Relaxed structures: EuSrO2

In EuSrO2, every O atom was replaced by S or Se. Each began in the structure of EuSrO2, and the atoms and the lattice relaxed within its symmetry.

EuSrS2 (P4/mmm), spin-polarized, relaxed in PBE:
{"group": "P4/mmm", "cell": {"a": 4.216, "c": 5.974}, "sites": [["Eu", "1d", 0.5, 0.5, 0.5], ["S", "1b", 0, 0, 0.5], ["S", "1c", 0.5, 0.5, 0], ["Sr", "1a", 0, 0, 0]]}
